Relaxed structures: Pd2CuAl

In Pd2CuAl, a fraction x of the Cu atoms was replaced by Zn. Every composition used one cell of 8 atoms with 2 of these sites, and the atoms and the lattice relaxed.

Pd2CuAl (Fmmm), relaxed in r2SCAN (our DFT code):
{"group": "Fmmm", "cell": {"a": 5.696, "b": 5.702, "c": 6.685}, "sites": [["Al", "4b", 0, 0, 0.5], ["Cu", "4a", 0, 0, 0], ["Pd", "8f", 0.25, 0.25, 0.25]]}

Pd2CuAl (Fmmm), relaxed in PBEsol (our DFT code):
{"group": "Fmmm", "cell": {"a": 5.646, "b": 5.652, "c": 6.718}, "sites": [["Al", "4b", 0, 0, 0.5], ["Cu", "4a", 0, 0, 0], ["Pd", "8f", 0.25, 0.25, 0.25]]}

Pd2CuAl (Fmmm), relaxed in r2SCAN+SOC (our DFT code):
{"group": "Fmmm", "cell": {"a": 5.696, "b": 5.702, "c": 6.685}, "sites": [["Al", "4b", 0, 0, 0.5], ["Cu", "4a", 0, 0, 0], ["Pd", "8f", 0.25, 0.25, 0.25]]}

Pd2CuAl (Fmmm), relaxed in TM (VASP):
{"group": "Fmmm", "cell": {"a": 5.668, "b": 5.67, "c": 6.692}, "sites": [["Al", "4b", 0, 0, 0.5], ["Cu", "4a", 0, 0, 0], ["Pd", "8f", 0.25, 0.25, 0.25]]}

Pd2CuAl (Fmmm), relaxed in HSE06 (our DFT code):
{"group": "Fmmm", "cell": {"a": 5.735, "b": 5.744, "c": 6.638}, "sites": [["Al", "4b", 0, 0, 0.5], ["Cu", "4a", 0, 0, 0], ["Pd", "8f", 0.25, 0.25, 0.25]]}

Pd2CuAl (Fmmm), relaxed in HISS (our DFT code):
{"group": "Fmmm", "cell": {"a": 5.741, "b": 5.75, "c": 6.592}, "sites": [["Al", "4b", 0, 0, 0.5], ["Cu", "4a", 0, 0, 0], ["Pd", "8f", 0.25, 0.25, 0.25]]}

Pd2CuAl (Fmmm), relaxed in AM05 (SIESTA):
{"group": "Fmmm", "cell": {"a": 5.633, "b": 5.641, "c": 6.724}, "sites": [["Al", "4b", 0, 0, 0.5], ["Cu", "4a", 0, 0, 0], ["Pd", "8f", 0.25, 0.25, 0.25]]}

Pd4ZnCuAl2 (Cmmm), relaxed in r2SCAN+SOC (our DFT code):
{"group": "Cmmm", "cell": {"a": 5.722, "b": 6.757, "c": 5.71}, "sites": [["Al", "2b", 0, 0.5, 0], ["Al", "2d", 0, 0, 0.5], ["Cu", "2c", 0, 0.5, 0.5], ["Pd", "8m", 0.25, 0.25, 0.2502], ["Zn", "2a", 0, 0, 0]]}

Pd4ZnCuAl2 (Cmmm), relaxed in TM (VASP):
{"group": "Cmmm", "cell": {"a": 5.682, "b": 6.787, "c": 5.671}, "sites": [["Al", "2b", 0, 0.5, 0], ["Al", "2d", 0, 0, 0.5], ["Cu", "2c", 0, 0.5, 0.5], ["Pd", "8m", 0.25, 0.25, 0.2503], ["Zn", "2a", 0, 0, 0]]}

Pd4ZnCuAl2 (Cmmm), relaxed in HSE06 (our DFT code):
{"group": "Cmmm", "cell": {"a": 5.747, "b": 6.748, "c": 5.737}, "sites": [["Al", "2b", 0, 0.5, 0], ["Al", "2d", 0, 0, 0.5], ["Cu", "2c", 0, 0.5, 0.5], ["Pd", "8m", 0.25, 0.25, 0.2498], ["Zn", "2a", 0, 0, 0]]}

Pd4ZnCuAl2 (Cmmm), relaxed in HISS (our DFT code):
{"group": "Cmmm", "cell": {"a": 5.754, "b": 6.678, "c": 5.761}, "sites": [["Al", "2b", 0, 0.5, 0], ["Al", "2d", 0, 0, 0.5], ["Cu", "2c", 0, 0.5, 0.5], ["Pd", "8m", 0.25, 0.25, 0.2494], ["Zn", "2a", 0, 0, 0]]}

Pd4ZnCuAl2 (Cmmm), relaxed in AM05 (SIESTA):
{"group": "Cmmm", "cell": {"a": 5.648, "b": 6.814, "c": 5.64}, "sites": [["Al", "2b", 0, 0.5, 0], ["Al", "2d", 0, 0, 0.5], ["Cu", "2c", 0, 0.5, 0.5], ["Pd", "8m", 0.25, 0.25, 0.2504], ["Zn", "2a", 0, 0, 0]]}

Pd2ZnAl (Fm-3m), relaxed in r2SCAN (our DFT code):
{"group": "Fm-3m", "cell": {"a": 6.079}, "sites": [["Al", "4b", 0, 0, 0.5], ["Pd", "8c", 0.25, 0.25, 0.25], ["Zn", "4a", 0, 0, 0]]}

Pd2ZnAl (started in Fm-3m), relaxed in PBEsol (our DFT code):
{"group": "I4/mmm", "cell": {"a": 4.281, "c": 6.056}, "sites": [["Al", "2b", 0, 0, 0.5], ["Pd", "4d", 0, 0.5, 0.25], ["Zn", "2a", 0, 0, 0]]}

Pd2ZnAl (started in Fm-3m), relaxed in TM (VASP) (doubtful: the k-mesh, or the interpolation on it, may be too coarse):
{"group": "I4/mmm", "cell": {"a": 4.282, "c": 6.08}, "sites": [["Al", "2b", 0, 0, 0.5], ["Pd", "4d", 0, 0.5, 0.25], ["Zn", "2a", 0, 0, 0]]}

Pd2ZnAl (Fm-3m), relaxed in AM05 (SIESTA):
{"group": "Fm-3m", "cell": {"a": 6.045}, "sites": [["Al", "4b", 0, 0, 0.5], ["Pd", "8c", 0.25, 0.25, 0.25], ["Zn", "4a", 0, 0, 0]]}
